Relaxed structures: Ga2PAs

In Ga2PAs, every Ga atom was replaced by Al or In. Each began in the structure of Ga2PAs, and the atoms and the lattice relaxed within its symmetry.

Ga2PAs (P21/m), relaxed in GAM (VASP):
{"group": "P2_1/m", "cell": {"a": 6.963, "b": 4.014, "c": 7.022, "beta": 109.3}, "sites": [["As", "2e", 0.1915, 0.25, 0.828], ["Ga", "2e", 0.1966, 0.75, 0.3061], ["Ga", "2e", 0.3231, 0.75, 0.6921], ["P", "2e", 0.3099, 0.25, 0.1766]]}

Ga2PAs (P21/m), relaxed in LDA (GPAW):
{"group": "P2_1/m", "cell": {"a": 6.759, "b": 3.905, "c": 6.84, "beta": 109.15}, "sites": [["As", "2e", 0.189, 0.25, 0.82], ["Ga", "2e", 0.1959, 0.75, 0.311], ["Ga", "2e", 0.321, 0.75, 0.6876], ["P", "2e", 0.3091, 0.25, 0.1789]]}

Al2PAs (P21/m), relaxed in r2SCAN (VASP):
{"group": "P2_1/m", "cell": {"a": 6.825, "b": 3.941, "c": 7.038, "beta": 108.82}, "sites": [["Al", "2e", 0.194, 0.75, 0.3035], ["Al", "2e", 0.3247, 0.75, 0.6941], ["As", "2e", 0.1902, 0.25, 0.8226], ["P", "2e", 0.3073, 0.25, 0.1751]]}

Al2PAs (P21/m), relaxed in GAM (VASP):
{"group": "P2_1/m", "cell": {"a": 6.896, "b": 3.977, "c": 7.044, "beta": 109.02}, "sites": [["Al", "2e", 0.1967, 0.75, 0.3027], ["Al", "2e", 0.3282, 0.75, 0.6954], ["As", "2e", 0.1907, 0.25, 0.8247], ["P", "2e", 0.3069, 0.25, 0.1744]]}

Al2PAs (P21/m), relaxed in LDA (GPAW):
{"group": "P2_1/m", "cell": {"a": 6.765, "b": 3.909, "c": 6.991, "beta": 108.75}, "sites": [["Al", "2e", 0.1949, 0.75, 0.3038], ["Al", "2e", 0.325, 0.75, 0.6931], ["As", "2e", 0.1894, 0.25, 0.8208], ["P", "2e", 0.3068, 0.25, 0.174]]}

In2PAs (P21/m), relaxed in r2SCAN (VASP):
{"group": "P2_1/m", "cell": {"a": 7.336, "b": 4.236, "c": 7.467, "beta": 109.07}, "sites": [["As", "2e", 0.1943, 0.25, 0.8355], ["In", "2e", 0.1914, 0.75, 0.3001], ["In", "2e", 0.3244, 0.75, 0.6988], ["P", "2e", 0.3042, 0.25, 0.1652]]}

In2PAs (P21/m), relaxed in PBEsol (VASP):
{"group": "P2_1/m", "cell": {"a": 7.302, "b": 4.219, "c": 7.429, "beta": 109.05}, "sites": [["As", "2e", 0.1937, 0.25, 0.8341], ["In", "2e", 0.1918, 0.75, 0.3008], ["In", "2e", 0.3248, 0.75, 0.6985], ["P", "2e", 0.3041, 0.25, 0.1664]]}

In2PAs (P21/m), relaxed in GAM (VASP):
{"group": "P2_1/m", "cell": {"a": 7.524, "b": 4.331, "c": 7.621, "beta": 109.24}, "sites": [["As", "2e", 0.1958, 0.25, 0.842], ["In", "2e", 0.1928, 0.75, 0.2965], ["In", "2e", 0.328, 0.75, 0.7036], ["P", "2e", 0.3041, 0.25, 0.1628]]}

In2PAs (P21/m), relaxed in LDA (GPAW):
{"group": "P2_1/m", "cell": {"a": 7.214, "b": 4.168, "c": 7.342, "beta": 109.05}, "sites": [["As", "2e", 0.1933, 0.25, 0.833], ["In", "2e", 0.1919, 0.75, 0.3015], ["In", "2e", 0.3241, 0.75, 0.6974], ["P", "2e", 0.3046, 0.25, 0.1673]]}

Al2PAs (P21/m), held on the lattice of Ga2PAs, relaxed in r2SCAN (VASP):
{"group": "P2_1/m", "cell": {"a": 6.797, "b": 3.924, "c": 6.884, "beta": 109.19}, "sites": [["Al", "2e", 0.1949, 0.75, 0.3023], ["Al", "2e", 0.3261, 0.75, 0.6937], ["As", "2e", 0.1882, 0.25, 0.8171], ["P", "2e", 0.3067, 0.25, 0.1742]]}

Al2PAs (P21/m), held on the lattice of Ga2PAs, relaxed in PBEsol (VASP):
{"group": "P2_1/m", "cell": {"a": 6.779, "b": 3.917, "c": 6.871, "beta": 109.13}, "sites": [["Al", "2e", 0.1979, 0.75, 0.3018], ["Al", "2e", 0.3295, 0.75, 0.6925], ["As", "2e", 0.1859, 0.25, 0.811], ["P", "2e", 0.3038, 0.25, 0.169]]}

Al2PAs (P21/m), held on the lattice of Ga2PAs, relaxed in GAM (VASP):
{"group": "P2_1/m", "cell": {"a": 6.963, "b": 4.014, "c": 7.022, "beta": 109.3}, "sites": [["Al", "2e", 0.1965, 0.75, 0.3025], ["Al", "2e", 0.3287, 0.75, 0.6963], ["As", "2e", 0.1907, 0.25, 0.8239], ["P", "2e", 0.3072, 0.25, 0.1755]]}

Al2PAs (P21/m), held on the lattice of Ga2PAs, relaxed in LDA (GPAW):
{"group": "P2_1/m", "cell": {"a": 6.758, "b": 3.905, "c": 6.84, "beta": 109.15}, "sites": [["Al", "2e", 0.1965, 0.75, 0.3023], ["Al", "2e", 0.3275, 0.75, 0.693], ["As", "2e", 0.1867, 0.25, 0.8135], ["P", "2e", 0.3055, 0.25, 0.172]]}
